Relaxed structures: WS2

In strained WS2, one S atom in 16 was replaced by F, Br or Sb. All runs used one cell of 24 atoms, in which the atoms and the lattice normal to the strained plane relaxed.

WS2 (P63/mmc), under +2.4% of biaxial strain in the (0001) plane, relaxed in PBE+D3(BJ):
{"group": "P6_3/mmc", "cell": {"a": 3.229, "c": 12.052}, "sites": [["S", "4f", "1/3", "2/3", 0.1215], ["W", "2d", "1/3", "2/3", 0.75]]}

F substituting for S in WS2 (P63/mmc), under +2.4% of biaxial strain in the (0001) plane, 1 in 16, spin-polarized, relaxed in PBE+D3(BJ):
{"group": "P3m1", "cell": {"a": 6.457, "c": 12.001}, "sites": [["F", "1a", 0, 0, 0.629], ["S", "1a", 0, 0, 0.8767], ["S", "1c", "2/3", "1/3", 0.1211], ["S", "1c", "2/3", "1/3", 0.3793], ["S", "3d", 0.0079, 0.504, 0.8772], ["S", "3d", 0.1665, 0.333, 0.3794], ["S", "3d", 0.1666, 0.3331, 0.1212], ["S", "3d", 0.501, 0.002, 0.6204], ["W", "1a", 0, 0, 0.2503], ["W", "1c", "2/3", "1/3", 0.7501], ["W", "3d", 0.0002, 0.5001, 0.2502], ["W", "3d", 0.165, 0.3299, 0.7493]]}

Br substituting for S in WS2 (P63/mmc), under +2.4% of biaxial strain in the (0001) plane, 1 in 16, relaxed in PBE+D3(BJ):
{"group": "P3m1", "cell": {"a": 6.457, "c": 12.14}, "sites": [["Br", "1a", 0, 0, 0.6025], ["S", "1a", 0, 0, 0.8761], ["S", "1c", "2/3", "1/3", 0.1208], ["S", "1c", "2/3", "1/3", 0.3768], ["S", "3d", 0.0014, 0.5007, 0.882], ["S", "3d", 0.1665, 0.3329, 0.1211], ["S", "3d", 0.1671, 0.3342, 0.3763], ["S", "3d", 0.5004, 0.0009, 0.6252], ["W", "1a", 0, 0, 0.249], ["W", "1c", "2/3", "1/3", 0.7533], ["W", "3d", 0.1711, 0.3422, 0.7539], ["W", "3d", 0.5002, 0.0004, 0.2486]]}

Sb substituting for S in WS2 (P63/mmc), under +2.4% of biaxial strain in the (0001) plane, 1 in 16, spin-polarized, relaxed in PBE+D3(BJ):
{"group": "P3m1", "cell": {"a": 6.457, "c": 12.219}, "sites": [["S", "1a", 0, 0, 0.8804], ["S", "1c", "2/3", "1/3", 0.1194], ["S", "1c", "2/3", "1/3", 0.3734], ["S", "3d", 0.1666, 0.3332, 0.1193], ["S", "3d", 0.1671, 0.3342, 0.3726], ["S", "3d", 0.5001, 0.0001, 0.631], ["S", "3d", 0.5013, 0.0025, 0.8839], ["Sb", "1a", 0, 0, 0.5928], ["W", "1a", 0, 0, 0.2461], ["W", "1c", "2/3", "1/3", 0.7567], ["W", "3d", 0.1681, 0.3362, 0.7578], ["W", "3d", 0.5002, 0.0003, 0.2459]]}
